Relaxed structures from a DFT study of interstitial Zn in AlF3 (R-3c)

They can include metastable forms and reference structures, such as a clean host or a free molecule. Learned potentials proposed many of the starting structures, and made any amorphous part.

A periodic cell (Al16F48Zn, charge +2), relaxed in r2SCAN:
65
Lattice="-4.884 -8.4593 0 -9.768 0 0 -4.884 -2.8198 -8.323" pbc="T T T"
Al -19.504 -11.262 -8.317
Al -17.068 -7.079 -8.319
Al -12.195 -7.051 -8.301
Al -9.78 -2.819 -8.318
F -14.193 -9.883 -7.284
F -9.3 -9.869 -7.298
F -16.082 -8.152 -7.299
F -11.179 -8.141 -7.329
F -13.644 -7.386 -7.325
F -8.747 -7.365 -7.287
F -6.856 -5.656 -7.263
F -11.763 -5.627 -7.327
F -13.651 -3.909 -7.281
F -8.774 -3.918 -7.271
F -11.205 -3.136 -7.299
F -6.307 -3.129 -7.27
Al -14.657 -8.463 -6.276
Al -9.741 -8.479 -6.277
Al -12.188 -4.212 -6.276
Al -7.316 -4.229 -6.337
F -15.635 -9.527 -5.209
F -10.772 -9.547 -5.22
F -13.212 -8.756 -5.234
F -8.33 -8.791 -5.208
F -10.213 -7.083 -5.236
F -15.065 -7.028 -5.229
F -13.162 -5.314 -5.23
F -10.742 -4.575 -5.228
F -12.62 -2.832 -5.21
F -8.286 -5.27 -5.125
F -5.936 -4.551 -5.104
F -7.726 -2.873 -5.115
Al -17.078 -9.872 -4.201
Al -12.214 -9.757 -4.205
Al -14.527 -5.682 -4.202
Al -9.844 -5.718 -4.208
Zn -7.31 -4.236 -3.322
F -11.745 -8.454 -3.115
F -6.882 -8.462 -3.137
F -13.632 -6.745 -3.118
F -8.735 -6.688 -3.135
F -11.214 -5.969 -3.128
F -6.32 -5.942 -3.128
F -9.28 -4.237 -3.139
F -4.465 -4.241 -3.127
F -11.187 -2.492 -3.14
F -6.327 -2.528 -3.136
F -8.729 -1.768 -3.137
F -3.86 -1.746 -3.133
Al -12.196 -7.054 -2.05
Al -7.335 -7.145 -2.046
Al -9.82 -2.755 -2.049
Al -4.775 -2.799 -2.044
F -12.64 -5.635 -1.052
F -7.723 -5.604 -1.142
F -10.749 -3.901 -1.051
F -5.91 -3.901 -1.133
F -8.292 -3.19 -1.146
F -5.307 -1.42 -1.051
F -8.333 -8.167 -1.029
F -13.195 -8.145 -1.045
F -10.747 -7.374 -1.049
F -5.88 -7.378 -1.046
F -3.394 -3.142 -1.016
F -10.205 -1.386 -1.023

A periodic cell (Al16F48Zn), relaxed in r2SCAN:
65
Lattice="-4.884 -8.4593 0 -9.768 0 0 -4.884 -2.8198 -8.323" pbc="T T T"
Al -17.102 -7.072 -8.316
Al -12.218 -7.064 -8.311
Al -14.653 -2.831 -8.314
Al -9.78 -2.83 -8.317
F -14.229 -9.883 -7.291
F -9.321 -9.883 -7.289
F -16.104 -8.159 -7.292
F -11.197 -8.132 -7.293
F -13.653 -7.412 -7.293
F -8.766 -7.399 -7.287
F -6.916 -5.66 -7.288
F -11.8 -5.648 -7.291
F -13.649 -3.911 -7.293
F -8.764 -3.896 -7.29
F -6.309 -3.175 -7.275
F -11.219 -3.148 -7.287
Al -14.665 -8.479 -6.263
Al -9.769 -8.476 -6.262
Al -12.218 -4.237 -6.263
Al -7.333 -4.246 -6.267
F -10.796 -9.529 -5.256
F -15.064 -7.062 -5.257
F -8.413 -5.338 -5.29
F -10.795 -4.603 -5.257
F -5.854 -4.632 -5.279
F -7.744 -2.77 -5.281
F -15.667 -9.548 -5.214
F -13.24 -8.784 -5.213
F -8.346 -8.808 -5.208
F -10.223 -7.089 -5.214
F -13.195 -5.318 -5.212
F -12.646 -2.835 -5.212
Al -12.219 -9.825 -4.192
Al -14.607 -5.682 -4.191
Al -9.825 -5.686 -4.193
Al -12.218 -1.424 -4.181
F -11.812 -8.431 -3.15
F -13.595 -6.728 -3.154
F -6.93 -8.516 -3.108
F -8.763 -6.725 -3.131
F -6.156 -6.273 -3.121
F -11.229 -6.033 -3.143
F -9.675 -4.24 -3.134
Zn -7.333 -4.247 -3.125
F -4.468 -4.245 -3.126
F -11.233 -2.452 -3.108
F -6.159 -2.218 -3.13
F -8.763 -1.761 -3.124
F -3.834 -1.76 -3.106
Al -12.217 -7.065 -2.075
Al -7.336 -7.122 -2.064
Al -9.826 -2.802 -2.064
Al -4.837 -2.807 -2.063
F -8.357 -8.171 -1.05
F -13.23 -8.141 -1.049
F -10.784 -7.403 -1.043
F -5.918 -7.418 -0.992
F -12.646 -5.654 -1.043
F -7.744 -5.723 -0.969
F -10.797 -3.889 -1.007
F -5.847 -3.857 -0.968
F -8.41 -3.15 -0.969
F -3.427 -3.167 -1.038
F -10.222 -1.399 -1.04
F -5.298 -1.429 -0.997

A periodic cell (Al16F48Zn, charge +1, atomic moments summing to 0.7 μB), relaxed in r2SCAN:
65
Lattice="-4.884 -8.4593 0 -9.768 0 0 -4.884 -2.8198 -8.323" pbc="T T T"
Al -19.508 -11.274 -8.318
Al -14.651 -11.275 -8.318
Al -17.078 -7.068 -8.319
Al -12.195 -7.052 -8.307
F -14.191 -9.875 -7.292
F -9.296 -9.872 -7.296
F -16.085 -8.155 -7.299
F -11.175 -8.131 -7.317
F -13.639 -7.397 -7.318
F -8.752 -7.371 -7.293
F -6.883 -5.655 -7.276
F -11.772 -5.63 -7.315
F -13.642 -3.914 -7.293
F -8.758 -3.894 -7.277
F -6.294 -3.151 -7.278
F -11.204 -3.133 -7.298
Al -14.65 -8.468 -6.275
Al -9.741 -8.471 -6.274
Al -12.194 -4.218 -6.274
Al -7.312 -4.232 -6.293
F -15.051 -7.047 -5.251
F -15.635 -9.541 -5.218
F -10.771 -9.527 -5.249
F -13.214 -8.763 -5.227
F -8.318 -8.786 -5.219
F -10.203 -7.079 -5.228
F -13.169 -5.313 -5.228
F -8.342 -5.286 -5.198
F -10.764 -4.58 -5.248
F -5.884 -4.598 -5.197
F -12.632 -2.827 -5.22
F -7.709 -2.813 -5.198
Al -17.079 -9.872 -4.204
Al -12.201 -9.783 -4.203
Al -14.558 -5.682 -4.203
Al -9.827 -5.691 -4.203
Zn -7.311 -4.234 -3.161
F -6.886 -8.492 -3.13
F -11.763 -8.432 -3.136
F -13.605 -6.738 -3.137
F -8.731 -6.689 -3.133
F -6.22 -6.127 -3.138
F -11.217 -5.989 -3.137
F -9.495 -4.233 -3.135
F -4.475 -4.235 -3.133
F -11.21 -2.472 -3.133
F -6.219 -2.342 -3.136
F -8.728 -1.774 -3.134
F -3.836 -1.737 -3.132
Al -12.195 -7.052 -2.063
Al -7.318 -7.137 -2.063
Al -9.822 -2.774 -2.064
Al -4.793 -2.786 -2.064
F -7.706 -5.655 -1.068
F -5.881 -3.863 -1.067
F -8.345 -3.177 -1.067
F -8.329 -8.159 -1.036
F -13.197 -8.142 -1.048
F -10.749 -7.374 -1.048
F -5.882 -7.398 -1.025
F -12.638 -5.638 -1.05
F -10.767 -3.885 -1.025
F -3.402 -3.15 -1.038
F -10.202 -1.387 -1.039
F -5.284 -1.412 -1.026

A periodic cell (Al16F48Zn, charge +2), relaxed in r2SCAN:
65
Lattice="-4.884 -8.4593 0 -9.768 0 0 -4.884 -2.8198 -8.323" pbc="T T T"
Al -17.022 -6.988 -8.281
Al -12.33 -7.027 -8.276
Al -14.641 -2.933 -8.281
Al -9.779 -2.829 -8.282
F -9.374 -9.833 -7.372
F -11.166 -8.146 -7.381
F -8.815 -7.443 -7.396
F -14.233 -9.87 -7.278
F -16.121 -8.132 -7.261
F -13.707 -7.383 -7.258
F -11.799 -5.666 -7.266
F -8.769 -3.916 -7.278
F -11.228 -3.164 -7.279
F -6.321 -3.156 -7.273
F -6.886 -5.625 -7.248
F -13.65 -3.94 -7.246
Al -14.675 -8.491 -6.215
Al -9.779 -8.472 -6.178
Al -12.201 -4.237 -6.215
Al -7.35 -4.22 -6.217
F -15.653 -9.569 -5.192
F -10.786 -9.565 -5.223
F -13.216 -8.787 -5.201
F -8.319 -8.797 -5.234
F -15.106 -7.075 -5.16
F -10.216 -7.044 -5.234
F -13.212 -5.321 -5.162
F -8.333 -5.33 -5.196
F -10.774 -4.555 -5.199
F -5.908 -4.553 -5.16
F -12.664 -2.83 -5.192
F -7.79 -2.828 -5.199
Al -14.665 -5.652 -4.204
Al -9.788 -5.628 -4.178
Al -12.197 -1.421 -4.174
Al -7.352 -1.438 -4.179
F -11.765 -8.501 -3.142
F -6.905 -8.452 -3.125
F -8.811 -6.733 -3.141
F -11.229 -5.992 -3.128
F -9.348 -4.246 -3.118
F -11.229 -2.496 -3.108
F -6.32 -2.507 -3.128
F -8.771 -1.744 -3.12
F -3.879 -1.713 -3.141
F -13.687 -6.69 -3.014
F -6.286 -5.975 -3.018
F -4.487 -4.29 -3.006
Al -12.143 -7.135 -2.117
Al -7.438 -7.091 -2.115
Al -9.778 -2.829 -2.112
Al -4.875 -2.723 -2.116
F -8.339 -3.151 -1.051
F -13.235 -8.118 -1.031
F -8.345 -8.149 -1.031
F -10.776 -7.388 -1.027
F -5.875 -7.356 -1.036
F -12.683 -5.651 -1.039
F -7.735 -5.65 -1.032
Zn -4.892 -5.648 -1.011
F -10.765 -3.911 -1.035
F -5.882 -3.938 -1.034
F -3.474 -3.192 -1.037
F -10.214 -1.425 -1.046
F -5.334 -1.415 -1.024

A periodic cell (Al16F48Zn, charge +2), relaxed in r2SCAN:
65
Lattice="-4.884 -8.4593 0 -9.768 0 0 -4.884 -2.8198 -8.323" pbc="T T T"
Al -12.145 -6.975 -8.287
Al -7.403 -7.025 -8.293
Al -9.737 -2.892 -8.295
Al -4.878 -2.813 -8.298
F -14.231 -9.832 -7.378
F -16.058 -8.119 -7.362
F -13.651 -7.397 -7.363
F -9.304 -9.861 -7.304
F -11.204 -8.127 -7.311
F -8.796 -7.372 -7.282
F -11.742 -5.602 -7.268
F -6.887 -5.636 -7.3
F -13.647 -3.911 -7.301
F -8.743 -3.92 -7.278
F -11.199 -3.13 -7.302
F -6.325 -3.121 -7.294
Al -9.771 -8.487 -6.256
Al -7.291 -4.212 -6.251
Al -14.648 -8.451 -6.232
Al -12.225 -4.197 -6.249
F -10.762 -9.554 -5.234
F -15.659 -9.54 -5.244
F -13.203 -8.791 -5.244
F -8.335 -8.767 -5.206
F -10.229 -7.064 -5.218
F -15.081 -7.026 -5.248
F -13.189 -5.307 -5.208
F -8.305 -5.313 -5.208
F -10.765 -4.515 -5.2
F -5.87 -4.535 -5.227
F -12.658 -2.809 -5.223
F -7.768 -2.826 -5.206
Al -9.769 -5.647 -4.306
Al -17.099 -9.877 -4.202
Al -12.183 -9.866 -4.204
Al -4.887 -5.611 -4.203
F -6.861 -8.477 -3.16
F -11.774 -8.434 -3.153
F -13.684 -6.72 -3.16
F -11.175 -2.493 -3.154
F -8.739 -1.709 -3.153
F -8.796 -6.665 -3.06
F -11.147 -5.966 -3.071
F -6.333 -5.969 -3.148
F -4.453 -4.234 -3.132
F -6.313 -2.466 -3.139
F -3.853 -1.733 -3.128
F -9.354 -4.294 -3.035
Al -12.322 -7.09 -2.131
Al -7.221 -7.114 -2.126
Al -4.876 -2.812 -2.121
Al -9.747 -2.694 -2.12
Zn -9.766 -5.629 -1.358
F -13.213 -8.156 -1.052
F -8.34 -8.087 -1.074
F -10.752 -7.326 -1.067
F -12.599 -5.641 -1.068
F -7.804 -5.636 -1.067
F -5.894 -3.882 -1.06
F -8.35 -3.167 -1.054
F -3.441 -3.153 -1.06
F -5.308 -1.394 -1.064
F -5.859 -7.36 -1.042
F -10.745 -3.919 -1.05
F -10.222 -1.389 -1.04

A periodic cell (Al16F48Zn, charge +1, atomic moments summing to 0.7 μB), relaxed in r2SCAN:
65
Lattice="-4.884 -8.4593 0 -9.768 0 0 -4.884 -2.8198 -8.323" pbc="T T T"
F -6.917 -5.647 -7.359
F -14.22 -9.886 -7.322
F -9.386 -9.867 -7.313
F -16.093 -8.136 -7.321
F -11.194 -8.114 -7.348
F -13.645 -7.391 -7.319
F -8.75 -7.362 -7.328
F -11.775 -5.664 -7.338
F -13.631 -3.864 -7.284
F -8.794 -3.913 -7.33
F -11.2 -3.177 -7.345
F -6.307 -3.198 -7.304
Al -14.655 -8.474 -6.301
Al -9.767 -8.375 -6.305
Al -12.131 -4.287 -6.297
Al -7.409 -4.291 -6.308
F -5.965 -4.728 -5.26
Zn -4.885 -2.836 -5.323
F -15.644 -9.533 -5.233
F -10.863 -9.388 -5.24
F -13.248 -8.803 -5.231
F -8.357 -8.842 -5.244
F -15.074 -7.094 -5.227
F -10.198 -7.025 -5.241
F -13.226 -5.3 -5.239
F -8.355 -5.338 -5.238
F -10.739 -4.589 -5.244
F -12.466 -2.845 -5.218
F -7.705 -2.837 -5.239
Al -17.032 -9.84 -4.164
Al -12.282 -9.844 -4.164
Al -14.646 -5.734 -4.168
Al -9.768 -5.651 -4.167
F -8.77 -6.738 -3.152
F -11.215 -5.975 -3.154
F -4.492 -4.257 -3.171
F -9.329 -4.241 -3.153
F -6.32 -2.457 -3.162
F -3.848 -1.77 -3.159
F -11.798 -8.467 -3.13
F -6.882 -8.445 -3.15
F -13.639 -6.754 -3.135
F -6.321 -5.994 -3.139
F -11.194 -2.48 -3.121
F -8.792 -1.754 -3.145
Al -12.196 -7.053 -2.101
Al -7.342 -7.052 -2.106
Al -9.769 -2.85 -2.101
Al -4.885 -2.831 -2.093
F -13.203 -8.142 -1.062
F -8.324 -8.146 -1.074
F -10.764 -7.375 -1.077
F -5.901 -7.391 -1.075
F -12.654 -5.659 -1.069
F -7.776 -5.652 -1.077
F -10.763 -3.933 -1.079
F -5.903 -3.904 -1.092
F -8.33 -3.159 -1.077
F -3.444 -3.182 -1.099
F -10.187 -1.44 -1.051
F -5.307 -1.41 -1.093
Al -14.655 -8.464 -0.096
Al -9.771 -8.457 -0.054
Al -12.199 -4.25 -0.056
Al -7.339 -4.248 -0.055

A periodic cell (Al38F114Zn, charge +2), relaxed in r2SCAN:
153
Lattice="0 0 -12.4844 7.326 9.8692 4.1615 12.21 -1.4099 -4.1615" pbc="T T T"
F 12.631 0.014 -15.63
Al 12.189 1.31 -14.516
F 11.81 2.857 -13.613
F 6.31 0.328 -13.507
F 11.178 0.314 -13.504
F 8.757 1.066 -13.519
F 13.642 1.078 -13.532
F 16.12 5.294 -13.503
Al 4.874 0.003 -12.475
Al 9.737 -0.02 -12.46
Al 12.212 4.23 -12.437
F 3.429 -0.325 -11.456
F 13.24 3.16 -11.472
F 10.771 3.875 -11.472
F 12.624 5.655 -11.472
F 15.666 7.385 -11.457
F 18.096 8.142 -11.457
F 10.77 -1.083 -11.442
F 8.312 -0.331 -11.435
F 5.303 1.408 -11.428
F 10.187 1.404 -11.446
F 3.448 3.151 -11.416
F 8.335 3.163 -11.442
F 5.88 3.89 -11.443
F 15.671 3.889 -11.447
Al 4.909 2.809 -10.374
Al 9.757 2.805 -10.397
Al 14.673 2.817 -10.397
Al 12.205 7.068 -10.397
Al 17.1 7.057 -10.416
F 2.009 0.013 -9.377
F 11.785 -0.012 -9.374
F 3.875 1.749 -9.353
F 8.758 1.737 -9.358
F 13.639 1.762 -9.367
F 11.204 2.483 -9.364
F 4.469 4.23 -9.359
F 9.36 4.229 -9.368
F 14.229 4.231 -9.365
F 6.329 5.97 -9.363
F 11.202 5.977 -9.364
F 16.099 5.981 -9.373
F 8.752 6.722 -9.374
F 13.636 6.7 -9.367
F 11.779 8.468 -9.359
F 16.66 8.456 -9.363
F 6.889 -0.017 -9.347
F 6.331 2.48 -9.345
Al 2.453 1.401 -8.311
Al 7.331 1.398 -8.313
Al 12.209 1.386 -8.344
Al 4.92 5.621 -8.299
Al 14.677 5.649 -8.345
Al 9.75 5.656 -8.345
F 3.461 0.326 -7.28
F 8.338 0.311 -7.294
F 13.231 0.351 -7.284
F 1.008 1.071 -7.295
F 5.899 1.067 -7.268
F 10.781 1.064 -7.288
F 2.863 2.816 -7.28
F 7.77 2.8 -7.262
F 12.633 2.802 -7.262
F 5.901 4.542 -7.273
F 10.763 4.58 -7.264
F 15.67 4.574 -7.288
F 8.342 5.287 -7.286
F 13.239 5.309 -7.263
F 5.324 7.046 -7.279
F 10.184 7.053 -7.288
F 15.061 7.052 -7.285
F 8.309 8.802 -7.305
F 13.195 8.79 -7.262
Al 9.771 -0.043 -6.279
Al 12.211 4.231 -6.335
Al 9.732 8.481 -6.279
Al 4.883 0.027 -6.213
Al 7.329 4.22 -6.246
Al 14.645 8.463 -6.246
F 6.319 -0.339 -5.193
F 11.192 -0.333 -5.216
F 4.458 1.422 -5.183
F 9.336 1.377 -5.231
F 14.22 1.436 -5.194
F 6.341 3.154 -5.184
F 3.888 3.896 -5.197
F 8.786 3.888 -5.194
F 6.928 5.638 -5.209
F 16.674 5.629 -5.217
F 8.769 7.395 -5.217
F 13.628 7.369 -5.193
F 18.54 7.368 -5.223
F 6.33 8.141 -5.223
F 11.178 8.147 -5.23
F 16.073 8.102 -5.208
F 11.239 3.203 -5.106
F 13.585 3.904 -5.101
F 11.806 5.587 -5.105
Al 9.677 2.735 -4.195
Al 4.894 2.829 -4.152
Al 14.773 2.783 -4.193
Al 17.114 7.039 -4.194
Al 7.329 7.071 -4.194
Al 12.184 7.174 -4.194
Zn 12.211 4.233 -3.294
F 2.886 0.019 -3.111
F 7.759 0.014 -3.119
F 5.897 1.755 -3.106
F 10.799 1.784 -3.126
F 3.46 2.508 -3.101
F 8.334 2.489 -3.094
F 13.199 2.531 -3.119
F 5.332 4.244 -3.131
F 10.246 4.224 -3.122
F 15.038 4.23 -3.124
F 13.19 5.936 -3.121
F 8.351 5.975 -3.146
F 5.914 6.732 -3.142
F 10.799 6.678 -3.126
F 15.654 6.701 -3.146
F 17.529 8.433 -3.143
F 7.774 8.457 -3.134
F 12.643 8.459 -3.093
Al 2.451 1.417 -2.084
Al 7.307 1.395 -2.051
Al 4.922 5.662 -2.117
Al 7.332 9.862 -2.093
Al 9.694 5.71 -2.032
Al 14.753 5.671 -2.032
F 3.908 4.579 -1.068
F 13.601 4.569 -1.128
F 6.334 5.305 -1.053
F 11.224 5.264 -1.13
F 16.082 8.782 -1.053
F 1.424 0.361 -1.046
F 3.869 1.094 -1.023
F 6.906 2.821 -1.031
F 8.767 4.566 -1.049
F 14.226 7.046 -1.049
F 9.338 7.083 -1.019
F 11.2 8.804 -1.034
F 8.764 9.544 -1.04
Al 7.315 4.226 0.012
Al 19.519 8.45 -0.033
Al 9.769 8.499 0.024
Al 14.658 8.472 0.011
F 7.753 5.643 1.028
F 5.882 7.37 1.027
F 10.777 7.396 1.038
F 8.332 8.136 1.042
F 13.227 8.119 1.042
Al 7.32 7.05 2.069
F 6.881 8.46 3.099

A periodic cell (Al38F114Zn), relaxed in r2SCAN:
153
Lattice="0 0 -12.4844 7.326 9.8692 4.1615 12.21 -1.4099 -4.1615" pbc="T T T"
F 12.582 -0.083 -15.56
Al 12.206 1.343 -14.538
F 6.308 0.333 -13.516
F 11.175 0.306 -13.52
F 13.622 1.031 -13.479
F 8.75 1.066 -13.521
F 16.125 5.296 -13.519
F 11.817 2.751 -13.441
Al 4.876 0 -12.476
Al 9.753 -0.006 -12.476
Al 12.21 4.229 -12.448
F 18.078 8.099 -11.466
F 10.766 -1.069 -11.433
F 3.436 -0.33 -11.447
F 8.327 -0.33 -11.441
F 5.325 1.396 -11.429
F 10.181 1.405 -11.443
F 8.334 3.15 -11.438
F 13.229 3.165 -11.419
F 5.915 3.892 -11.421
F 10.78 3.879 -11.417
F 15.671 3.884 -11.443
F 12.622 5.642 -11.417
F 15.655 7.385 -11.427
Al 12.211 -1.402 -10.405
Al 4.905 2.81 -10.391
Al 9.761 2.812 -10.395
Al 14.662 2.817 -10.395
Al 17.087 7.046 -10.405
Al 12.207 7.059 -10.394
F 2.011 -0.002 -9.359
F 6.906 0.004 -9.363
F 11.778 -0.005 -9.361
F 8.759 1.741 -9.356
F 13.646 1.742 -9.361
F 3.869 1.751 -9.363
F 6.324 2.477 -9.353
F 11.193 2.467 -9.361
F 4.468 4.225 -9.361
F 9.337 4.229 -9.361
F 14.244 4.231 -9.362
F 6.327 5.973 -9.356
F 11.192 5.991 -9.361
F 16.093 5.973 -9.361
F 8.759 6.72 -9.361
F 13.646 6.717 -9.36
F 11.779 8.462 -9.355
F 16.661 8.451 -9.355
Al 2.446 1.404 -8.308
Al 7.329 1.402 -8.314
Al 12.209 1.4 -8.326
Al 4.897 5.629 -8.315
Al 9.76 5.645 -8.326
Al 14.662 5.643 -8.326
F 8.336 0.32 -7.286
F 13.221 0.328 -7.289
F 3.441 0.356 -7.261
F 1.012 1.078 -7.264
F 5.897 1.093 -7.267
F 10.779 1.062 -7.28
F 2.874 2.822 -7.276
F 7.746 2.818 -7.291
F 12.624 2.815 -7.304
F 5.89 4.556 -7.281
F 10.78 4.579 -7.304
F 15.669 4.574 -7.281
F 8.326 5.304 -7.289
F 13.229 5.294 -7.303
F 5.312 7.036 -7.271
F 10.182 7.053 -7.28
F 15.083 7.055 -7.289
F 8.321 8.771 -7.297
F 13.22 8.801 -7.291
Al 9.772 -0.021 -6.252
Al 7.315 4.229 -6.251
Al 12.21 4.229 -6.275
Al 9.748 8.466 -6.252
Al 14.657 8.468 -6.251
Al 4.882 0.023 -6.23
F 11.126 3.152 -5.283
F 13.685 3.83 -5.281
F 11.818 5.707 -5.281
F 6.317 -0.344 -5.201
F 11.2 -0.344 -5.202
F 4.46 1.418 -5.192
F 9.329 1.373 -5.209
F 14.273 1.406 -5.245
F 6.31 3.159 -5.202
F 3.88 3.895 -5.194
F 8.732 3.853 -5.245
F 6.911 5.643 -5.199
F 16.677 5.642 -5.203
F 8.754 7.391 -5.203
F 13.623 7.428 -5.245
F 18.54 7.379 -5.215
F 6.317 8.138 -5.214
F 16.083 8.111 -5.198
F 11.177 8.152 -5.209
Al 4.888 2.826 -4.152
Al 9.712 2.781 -4.188
Al 14.713 2.79 -4.187
Al 17.122 7.048 -4.172
Al 7.314 7.075 -4.172
Al 12.206 7.117 -4.187
F 8.29 2.401 -3.162
F 12.589 8.54 -3.164
F 2.877 0.003 -3.119
F 7.74 -0.019 -3.099
F 5.874 1.741 -3.106
F 10.783 1.757 -3.121
F 13.397 2.176 -3.119
F 3.454 2.479 -3.129
F 5.323 4.239 -3.124
F 9.84 4.232 -3.124
Zn 12.21 4.229 -3.119
F 15.066 4.229 -3.119
F 8.289 6.065 -3.075
F 13.397 6.281 -3.123
F 5.878 6.737 -3.135
F 10.784 6.703 -3.119
F 15.76 6.708 -3.074
F 7.743 8.493 -3.144
F 17.548 8.46 -3.135
Al 2.447 1.401 -2.089
Al 7.307 1.396 -2.068
Al 4.901 5.654 -2.09
Al 9.713 5.676 -2.054
Al 14.711 5.669 -2.054
F 1.424 0.345 -1.037
F 3.876 1.066 -1.039
F 6.906 2.822 -1.039
F 3.913 4.574 -1.048
F 8.733 4.603 -0.998
F 13.686 4.629 -0.957
F 6.319 5.308 -1.036
F 11.125 5.307 -0.956
F 9.328 7.085 -1.033
F 14.272 7.052 -0.996
F 11.201 8.806 -1.038
F 16.089 8.792 -1.036
F 8.757 9.542 -1.032
Al 7.319 4.229 0.015
Al 9.771 8.475 0.008
Al 14.656 8.465 0.015
F 3.546 3.157 0.996
F 5.926 7.376 1.018
F 10.78 7.399 1.041
F 13.214 8.126 1.047
F 7.755 5.635 1.057
F 8.345 8.13 1.052
Al 7.332 7.044 2.079
F 6.888 8.451 3.108
Al 7.311 9.846 4.151

A periodic cell (Al38F114Zn, charge +1, atomic moments summing to 0.7 μB), relaxed in r2SCAN:
153
Lattice="0 0 -12.4844 7.326 9.8692 4.1615 12.21 -1.4099 -4.1615" pbc="T T T"
F 12.611 -0.046 -15.596
Al 12.207 1.316 -14.534
F 6.309 0.327 -13.512
F 11.181 0.313 -13.518
F 13.636 1.047 -13.508
F 8.753 1.069 -13.523
F 11.834 2.804 -13.529
F 16.117 5.297 -13.519
Al 4.874 0 -12.474
Al 9.746 -0.01 -12.473
Al 12.21 4.23 -12.431
F 3.497 3.15 -11.453
F 18.087 8.116 -11.464
F 10.767 -1.072 -11.439
F 3.431 -0.33 -11.45
F 8.32 -0.327 -11.443
F 5.316 1.401 -11.429
F 10.185 1.407 -11.447
F 8.332 3.156 -11.438
F 13.233 3.163 -11.445
F 5.894 3.891 -11.43
F 10.774 3.877 -11.445
F 15.667 3.887 -11.448
F 12.622 5.649 -11.444
F 15.656 7.385 -11.443
Al 4.906 2.806 -10.382
Al 9.757 2.809 -10.394
Al 14.667 2.816 -10.395
Al 12.205 7.064 -10.394
Al 17.088 7.051 -10.412
F 2.01 0.003 -9.367
F 6.901 -0.002 -9.358
F 11.781 -0.006 -9.367
F 3.877 1.745 -9.354
F 8.76 1.738 -9.356
F 13.642 1.752 -9.363
F 11.199 2.475 -9.364
F 4.465 4.226 -9.361
F 9.348 4.228 -9.363
F 14.235 4.232 -9.365
F 6.326 5.969 -9.361
F 11.195 5.983 -9.364
F 16.093 5.977 -9.367
F 8.756 6.719 -9.367
F 13.639 6.709 -9.363
F 11.776 8.464 -9.357
F 16.659 8.456 -9.362
F 6.329 2.48 -9.35
Al 2.452 1.4 -8.308
Al 7.33 1.401 -8.312
Al 12.209 1.395 -8.333
Al 4.904 5.625 -8.311
Al 9.755 5.648 -8.333
Al 14.665 5.646 -8.333
F 3.45 0.339 -7.268
F 8.338 0.316 -7.288
F 13.225 0.336 -7.289
F 1.01 1.077 -7.281
F 5.896 1.084 -7.268
F 10.779 1.066 -7.283
F 2.869 2.818 -7.276
F 7.755 2.811 -7.276
F 12.624 2.81 -7.281
F 5.89 4.549 -7.281
F 10.774 4.58 -7.282
F 15.666 4.573 -7.283
F 8.33 5.297 -7.289
F 13.232 5.298 -7.282
F 5.313 7.04 -7.277
F 10.185 7.051 -7.283
F 15.074 7.056 -7.289
F 8.315 8.78 -7.302
F 13.209 8.796 -7.277
Al 0.005 0.004 -6.251
Al 9.772 -0.029 -6.263
Al 12.209 4.23 -6.299
Al 9.74 8.47 -6.263
Al 14.655 8.468 -6.25
Al 4.884 0.027 -6.221
Al 7.316 4.228 -6.25
F 6.318 -0.334 -5.193
F 11.198 -0.34 -5.21
F 4.455 1.422 -5.188
F 9.334 1.379 -5.214
F 14.253 1.408 -5.217
F 6.319 3.158 -5.196
F 11.166 3.191 -5.195
F 13.63 3.846 -5.195
F 3.883 3.897 -5.195
F 8.744 3.871 -5.217
F 6.906 5.646 -5.21
F 16.674 5.639 -5.21
F 11.831 5.653 -5.196
F 8.757 7.391 -5.21
F 13.632 7.41 -5.217
F 18.544 7.377 -5.22
F 6.318 8.142 -5.22
F 11.178 8.146 -5.214
F 16.088 8.115 -5.209
Al 4.888 2.828 -4.15
Al 9.687 2.765 -4.191
Al 14.738 2.777 -4.191
Al 17.122 7.048 -4.186
Al 7.313 7.074 -4.186
Al 12.203 7.146 -4.191
F 2.883 0.007 -3.119
F 7.749 -0.002 -3.107
F 5.88 1.744 -3.106
F 10.799 1.786 -3.121
F 13.307 2.329 -3.122
F 8.305 2.445 -3.131
F 3.454 2.491 -3.115
F 5.324 4.242 -3.126
F 10.013 4.229 -3.121
Zn 12.209 4.231 -3.137
F 15.031 4.23 -3.121
F 8.306 6.02 -3.112
F 13.307 6.131 -3.122
F 5.888 6.737 -3.14
F 10.799 6.673 -3.121
F 15.712 6.714 -3.113
F 7.753 8.475 -3.141
F 12.617 8.503 -3.13
F 17.543 8.451 -3.14
Al 2.448 1.403 -2.089
Al 7.303 1.396 -2.059
Al 4.906 5.658 -2.101
Al 9.687 5.688 -2.05
Al 14.735 5.684 -2.051
F 3.906 4.575 -1.052
F 1.425 0.339 -1.047
F 3.873 1.074 -1.035
F 6.898 2.818 -1.031
F 8.739 4.585 -1.023
F 13.633 4.617 -1.045
F 6.322 5.307 -1.043
F 11.163 5.268 -1.045
F 9.332 7.079 -1.034
F 14.254 7.057 -1.025
F 11.202 8.803 -1.038
F 16.087 8.789 -1.044
F 8.761 9.543 -1.038
Al 7.312 4.226 0.015
Al 9.771 8.483 0.012
Al 14.656 8.473 0.014
F 7.754 5.636 1.042
F 5.906 7.377 1.021
F 10.778 7.394 1.037
F 8.34 8.13 1.046
F 13.22 8.124 1.046
Al 7.327 7.044 2.072
F 6.884 8.45 3.103
Al 7.311 9.846 4.137
